Relaxed structures: La2YAl3O9

Biaxial strain was applied to La2YAl3O9 in the (001) plane. Positive strain is tensile. The atoms and the rest of the lattice relaxed, so that the only stress is the imposed one.

La2YAl3O9 (Cmmm), -1.6% biaxial strain in the (001) plane, relaxed in PBE (Quantum ESPRESSO):
{"group": "Cmmm", "cell": {"a": 5.27, "b": 15.792, "c": 3.83}, "sites": [["Al", "2b", 0, 0.5, 0], ["Al", "4i", 0, 0.1652, 0], ["La", "4j", 0, 0.3348, 0.5], ["O", "2c", 0, 0.5, 0.5], ["O", "4e", 0.25, 0.25, 0], ["O", "4j", 0, 0.1622, 0.5], ["O", "8p", 0.2467, 0.0815, 0], ["Y", "2d", 0, 0, 0.5]]}

La2YAl3O9 (Cmmm), -0.8% biaxial strain in the (001) plane, relaxed in PBE (Quantum ESPRESSO):
{"group": "Cmmm", "cell": {"a": 5.313, "b": 15.92, "c": 3.806}, "sites": [["Al", "2b", 0, 0.5, 0], ["Al", "4i", 0, 0.1652, 0], ["La", "4j", 0, 0.3348, 0.5], ["O", "2c", 0, 0.5, 0.5], ["O", "4e", 0.25, 0.25, 0], ["O", "4j", 0, 0.1624, 0.5], ["O", "8p", 0.2465, 0.0814, 0], ["Y", "2d", 0, 0, 0.5]]}

La2YAl3O9 (Cmmm), +0.8% biaxial strain in the (001) plane, relaxed in PBE (Quantum ESPRESSO):
{"group": "Cmmm", "cell": {"a": 5.398, "b": 16.177, "c": 3.762}, "sites": [["Al", "2b", 0, 0.5, 0], ["Al", "4i", 0, 0.1651, 0], ["La", "4j", 0, 0.3348, 0.5], ["O", "2c", 0, 0.5, 0.5], ["O", "4e", 0.25, 0.25, 0], ["O", "4j", 0, 0.1628, 0.5], ["O", "8p", 0.2461, 0.0813, 0], ["Y", "2d", 0, 0, 0.5]]}

La2YAl3O9 (Cmmm), +1.6% biaxial strain in the (001) plane, relaxed in PBE (Quantum ESPRESSO):
{"group": "Cmmm", "cell": {"a": 5.441, "b": 16.306, "c": 3.741}, "sites": [["Al", "2b", 0, 0.5, 0], ["Al", "4i", 0, 0.165, 0], ["La", "4j", 0, 0.3347, 0.5], ["O", "2c", 0, 0.5, 0.5], ["O", "4e", 0.25, 0.25, 0], ["O", "4j", 0, 0.163, 0.5], ["O", "8p", 0.2459, 0.0812, 0], ["Y", "2d", 0, 0, 0.5]]}

La2YAl3O9 (Cmmm), +1.6% biaxial strain in the (001) plane, other dimensions held, relaxed in PBE (Quantum ESPRESSO):
{"group": "Cmmm", "cell": {"a": 5.441, "b": 16.306, "c": 3.784}, "sites": [["Al", "2b", 0, 0.5, 0], ["Al", "4i", 0, 0.165, 0], ["La", "4j", 0, 0.3348, 0.5], ["O", "2c", 0, 0.5, 0.5], ["O", "4e", 0.25, 0.25, 0], ["O", "4j", 0, 0.1627, 0.5], ["O", "8p", 0.2463, 0.0813, 0], ["Y", "2d", 0, 0, 0.5]]}
